Relaxed structures: Mg2Cd2ZnHgTe6

Biaxial strain was applied to Mg2Cd2ZnHgTe6 in the (100) plane. Positive strain is tensile. Indices refer to the conventional cell of the ordered crystal (C2). The atoms and the rest of the lattice relaxed, so that the only stress is the imposed one.

Mg2Cd2ZnHgTe6 (C2), -1% biaxial strain in the (100) plane, relaxed in r2SCAN:
{"group": "C2", "cell": {"a": 6.541, "b": 19.13, "c": 6.396, "beta": 90.07}, "sites": [["Cd", "2a", 0, 0.6666, 0], ["Cd", "2b", 0, 0.1641, 0.5], ["Hg", "2b", 0, 0.4986, 0.5], ["Mg", "2a", 0, 0.3347, 0], ["Mg", "2b", 0, 0.8362, 0.5], ["Te", "4c", 0.2378, 0.9186, 0.7638], ["Te", "4c", 0.2394, 0.0791, 0.2368], ["Te", "4c", 0.2494, 0.2525, 0.7461], ["Zn", "2a", 0, 0.9993, 0]]}

Mg2Cd2ZnHgTe6 (C2), -1% biaxial strain in the (100) plane, relaxed in LDA:
{"group": "C2", "cell": {"a": 6.415, "b": 18.777, "c": 6.267, "beta": 90.09}, "sites": [["Cd", "2a", 0, 0.6663, 0], ["Cd", "2b", 0, 0.1637, 0.5], ["Hg", "2b", 0, 0.4988, 0.5], ["Mg", "2a", 0, 0.3345, 0], ["Mg", "2b", 0, 0.8361, 0.5], ["Te", "4c", 0.2377, 0.9195, 0.7641], ["Te", "4c", 0.24, 0.0793, 0.2371], ["Te", "4c", 0.2494, 0.2514, 0.746], ["Zn", "2a", 0, 0.0001, 0]]}

Mg2Cd2ZnHgTe6 (C2), -0.5% biaxial strain in the (100) plane, relaxed in r2SCAN:
{"group": "C2", "cell": {"a": 6.5, "b": 19.226, "c": 6.428, "beta": 90.07}, "sites": [["Cd", "2a", 0, 0.6666, 0], ["Cd", "2b", 0, 0.1641, 0.5], ["Hg", "2b", 0, 0.4987, 0.5], ["Mg", "2a", 0, 0.3347, 0], ["Mg", "2b", 0, 0.8362, 0.5], ["Te", "4c", 0.2377, 0.9187, 0.7637], ["Te", "4c", 0.2393, 0.0791, 0.2369], ["Te", "4c", 0.2494, 0.2525, 0.7462], ["Zn", "2a", 0, 0.9993, 0]]}

Mg2Cd2ZnHgTe6 (C2), -0.5% biaxial strain in the (100) plane, relaxed in LDA:
{"group": "C2", "cell": {"a": 6.374, "b": 18.872, "c": 6.299, "beta": 90.09}, "sites": [["Cd", "2a", 0, 0.6663, 0], ["Cd", "2b", 0, 0.1637, 0.5], ["Hg", "2b", 0, 0.4989, 0.5], ["Mg", "2a", 0, 0.3345, 0], ["Mg", "2b", 0, 0.8361, 0.5], ["Te", "4c", 0.2376, 0.9196, 0.7641], ["Te", "4c", 0.2399, 0.0793, 0.2372], ["Te", "4c", 0.2495, 0.2513, 0.746], ["Zn", "2a", 0, 0.0001, 0]]}

Mg2Cd2ZnHgTe6 (C2), +0.5% biaxial strain in the (100) plane, relaxed in r2SCAN:
{"group": "C2", "cell": {"a": 6.416, "b": 19.42, "c": 6.493, "beta": 90.06}, "sites": [["Cd", "2a", 0, 0.6666, 0], ["Cd", "2b", 0, 0.1641, 0.5], ["Hg", "2b", 0, 0.4988, 0.5], ["Mg", "2a", 0, 0.3347, 0], ["Mg", "2b", 0, 0.8362, 0.5], ["Te", "4c", 0.2377, 0.9187, 0.7635], ["Te", "4c", 0.2391, 0.0791, 0.2369], ["Te", "4c", 0.2494, 0.2523, 0.7462], ["Zn", "2a", 0, 0.9993, 0]]}

Mg2Cd2ZnHgTe6 (C2), +0.5% biaxial strain in the (100) plane, relaxed in LDA:
{"group": "C2", "cell": {"a": 6.287, "b": 19.061, "c": 6.362, "beta": 90.08}, "sites": [["Cd", "2a", 0, 0.6662, 0], ["Cd", "2b", 0, 0.1637, 0.5], ["Hg", "2b", 0, 0.499, 0.5], ["Mg", "2a", 0, 0.3344, 0], ["Mg", "2b", 0, 0.8362, 0.5], ["Te", "4c", 0.2375, 0.9197, 0.764], ["Te", "4c", 0.2397, 0.0793, 0.2374], ["Te", "4c", 0.2497, 0.2512, 0.746], ["Zn", "2a", 0, 0.0002, 0]]}

Mg2Cd2ZnHgTe6 (C2), +1% biaxial strain in the (100) plane, relaxed in r2SCAN:
{"group": "C2", "cell": {"a": 6.373, "b": 19.516, "c": 6.525, "beta": 90.06}, "sites": [["Cd", "2a", 0, 0.6665, 0], ["Cd", "2b", 0, 0.1641, 0.5], ["Hg", "2b", 0, 0.4989, 0.5], ["Mg", "2a", 0, 0.3346, 0], ["Mg", "2b", 0, 0.8362, 0.5], ["Te", "4c", 0.2376, 0.9188, 0.7634], ["Te", "4c", 0.2391, 0.0791, 0.237], ["Te", "4c", 0.2495, 0.2523, 0.7463], ["Zn", "2a", 0, 0.9993, 0]]}

Mg2Cd2ZnHgTe6 (C2), +1% biaxial strain in the (100) plane, relaxed in LDA:
{"group": "C2", "cell": {"a": 6.244, "b": 19.156, "c": 6.394, "beta": 90.08}, "sites": [["Cd", "2a", 0, 0.6661, 0], ["Cd", "2b", 0, 0.1637, 0.5], ["Hg", "2b", 0, 0.499, 0.5], ["Mg", "2a", 0, 0.3343, 0], ["Mg", "2b", 0, 0.8362, 0.5], ["Te", "4c", 0.2375, 0.9198, 0.7639], ["Te", "4c", 0.2397, 0.0793, 0.2375], ["Te", "4c", 0.2497, 0.2511, 0.7461], ["Zn", "2a", 0, 0.0002, 0]]}

Mg2Cd2ZnHgTe6 (C2), +1% biaxial strain in the (100) plane, other dimensions held, relaxed in r2SCAN:
{"group": "C2", "cell": {"a": 6.458, "b": 19.516, "c": 6.525, "beta": 90.06}, "sites": [["Cd", "2a", 0, 0.6663, 0], ["Cd", "2b", 0, 0.1643, 0.5], ["Hg", "2b", 0, 0.499, 0.5], ["Mg", "2a", 0, 0.3347, 0], ["Mg", "2b", 0, 0.8361, 0.5], ["Te", "4c", 0.2378, 0.9188, 0.7633], ["Te", "4c", 0.2389, 0.0791, 0.2371], ["Te", "4c", 0.2497, 0.2522, 0.7465], ["Zn", "2a", 0, 0.9993, 0]]}

Mg2Cd2ZnHgTe6 (C2), +1% biaxial strain in the (100) plane, other dimensions held, relaxed in LDA:
{"group": "C2", "cell": {"a": 6.331, "b": 19.156, "c": 6.394, "beta": 90.05}, "sites": [["Cd", "2a", 0, 0.6659, 0], ["Cd", "2b", 0, 0.1638, 0.5], ["Hg", "2b", 0, 0.4991, 0.5], ["Mg", "2a", 0, 0.3345, 0], ["Mg", "2b", 0, 0.8361, 0.5], ["Te", "4c", 0.2376, 0.9198, 0.7637], ["Te", "4c", 0.2396, 0.0793, 0.2378], ["Te", "4c", 0.2498, 0.251, 0.7464], ["Zn", "2a", 0, 0.0003, 0]]}
